Relaxed structures: SrZn2InGa

In SrZn2InGa, every In atom was replaced by Mg, Ag or Cd. Each began in the structure of SrZn2InGa, and the atoms and the lattice relaxed within its symmetry.

SrZn2MgGa (I4mm), unstable to distortion according to a learned potential, relaxed in PBEsol:
{"group": "I4mm", "cell": {"a": 4.451, "c": 10.937}, "sites": [["Ga", "2a", 0, 0, 0.3785], ["Mg", "2a", 0, 0, 0.6265], ["Sr", "2a", 0, 0, 0.9999], ["Zn", "4b", 0, 0.5, 0.2662]]}

SrZn2AgGa (I4mm), relaxed in PBEsol:
{"group": "I4mm", "cell": {"a": 4.379, "c": 10.657}, "sites": [["Ag", "2a", 0, 0, 0.6255], ["Ga", "2a", 0, 0, 0.3826], ["Sr", "2a", 0, 0, 0.0056], ["Zn", "4b", 0, 0.5, 0.2618]]}

SrZn2CdGa (I4mm), relaxed in PBEsol:
{"group": "I4mm", "cell": {"a": 4.399, "c": 10.983}, "sites": [["Cd", "2a", 0, 0, 0.6246], ["Ga", "2a", 0, 0, 0.3809], ["Sr", "2a", 0, 0, 0.0016], ["Zn", "4b", 0, 0.5, 0.2651]]}

SrZn2AgGa (I4mm), held on the lattice of SrZn2InGa, relaxed in r2SCAN:
{"group": "I4mm", "cell": {"a": 4.423, "c": 11.292}, "sites": [["Ag", "2a", 0, 0, 0.625], ["Ga", "2a", 0, 0, 0.3814], ["Sr", "2a", 0, 0, 0.0052], ["Zn", "4b", 0, 0.5, 0.2628]]}

SrZn2AgGa (I4mm), held on the lattice of SrZn2InGa, relaxed in PBEsol:
{"group": "I4mm", "cell": {"a": 4.38, "c": 11.214}, "sites": [["Ag", "2a", 0, 0, 0.6242], ["Ga", "2a", 0, 0, 0.3847], ["Sr", "2a", 0, 0, 0.0053], ["Zn", "4b", 0, 0.5, 0.2615]]}
